Relaxed structures: Ag2InAlSe4

Films of Ag2InAlSe4 with (100) faces were cut to different thicknesses. Each has the bulk's composition, and bare surfaces. The in-plane lattice was held at the bulk's, and all atoms relaxed.

Ag2InAlSe4 (I-4), relaxed in PBEsol (VASP):
{"group": "I-4", "cell": {"a": 5.986, "c": 11.457}, "sites": [["Ag", "2b", 0, 0, 0.5], ["Ag", "2c", 0, 0.5, 0.25], ["Al", "2d", 0, 0.5, 0.75], ["In", "2a", 0, 0, 0], ["Se", "8g", 0.2352, 0.7353, 0.6319]]}

The (100) surface of Ag2InAlSe4 (I-4), 9.0 Å film, relaxed in PBEsol (VASP):
24
Lattice="11.4573 0 0 0 5.9857 0 0 0 21.803" pbc="T T F"
Se 10.21 4.907 6.18
Se 7.205 1.189 6.442
Al 8.809 5.899 7.674
Ag 10.465 3.18 7.854
In 6.659 2.638 8.332
Ag 3.069 5.792 9.163
Se 4.289 1.904 9.347
Se 9.84 1.361 9.395
Se 1.27 4.177 9.422
Se 7.248 4.825 9.386
In 0.032 0 10.902
Ag 5.353 0 10.902
Al 2.789 2.993 10.902
Ag 8.373 2.993 10.902
Se 7.248 1.16 12.417
Se 1.27 1.808 12.381
Se 9.84 4.624 12.408
Se 4.289 4.081 12.456
Ag 3.069 0.193 12.64
In 6.659 3.347 13.471
Ag 10.465 2.805 13.949
Al 8.809 0.087 14.129
Se 7.205 4.796 15.361
Se 10.21 1.079 15.623

The (100) surface of Ag2InAlSe4 (I-4), 12.0 Å film, relaxed in PBEsol (VASP):
32
Lattice="11.4573 0 0 0 5.9857 0 0 0 24.7958" pbc="T T F"
Se 10.238 4.872 6.189
Se 7.248 1.288 6.454
Al 8.798 5.888 7.625
Ag 10.462 3.197 7.921
In 6.615 2.604 8.424
Se 4.193 1.976 9.334
Se 7.222 4.876 9.322
Ag 3.136 5.739 9.326
Se 9.868 1.297 9.386
Se 1.292 4.119 9.494
Ag 8.517 3.106 10.692
Ag 5.503 0.214 10.854
In 0.038 5.942 10.893
Al 2.81 3.031 11.027
Se 4.203 4.479 12.348
Se 1.515 1.499 12.398
Se 7.243 1.493 12.397
Se 9.932 4.499 12.448
Al 8.539 5.947 13.769
Ag 11.231 2.779 13.942
In 5.766 3.036 13.903
Ag 2.789 5.872 14.104
Se 7.021 4.859 15.302
Se 4.139 1.696 15.409
Se 9.921 1.016 15.462
Ag 8.865 3.24 15.469
Se 1.494 4.103 15.473
In 0.887 0.389 16.372
Ag 4.733 5.782 16.875
Al 3.07 3.091 17.171
Se 1.519 1.705 18.342
Se 4.509 4.107 18.607

The (100) surface of Ag2InAlSe4 (I-4), 15.0 Å film, relaxed in PBEsol (VASP):
40
Lattice="11.4573 0 0 0 5.9857 0 0 0 27.7887" pbc="T T F"
Se 10.287 4.899 6.21
Se 7.251 1.227 6.472
Al 8.834 5.879 7.659
Ag 10.471 3.171 7.893
In 6.642 2.59 8.416
Se 4.188 1.978 9.256
Ag 3.089 5.766 9.259
Se 9.842 1.333 9.42
Se 7.297 4.82 9.37
Se 1.258 4.15 9.487
Ag 5.494 0.197 10.735
Ag 8.468 3.047 10.869
In 11.452 5.951 10.923
Al 2.81 3.026 10.957
Se 1.537 1.529 12.348
Se 4.256 4.422 12.276
Se 7.166 1.373 12.453
Se 9.911 4.549 12.517
Ag 2.963 0 13.894
Al 8.557 0 13.894
Ag 0.026 2.993 13.894
In 5.739 2.993 13.894
Se 9.911 1.436 15.272
Se 7.166 4.612 15.335
Se 1.537 4.456 15.441
Se 4.256 1.564 15.513
Al 2.81 2.96 16.832
In 11.452 0.035 16.866
Ag 8.468 2.938 16.92
Ag 5.494 5.788 17.054
Se 1.258 1.836 18.301
Se 7.297 1.166 18.419
Se 9.842 4.652 18.369
Ag 3.089 0.219 18.53
Se 4.188 4.007 18.532
In 6.642 3.396 19.372
Ag 10.471 2.815 19.895
Al 8.834 0.106 20.129
Se 7.251 4.759 21.317
Se 10.287 1.087 21.579
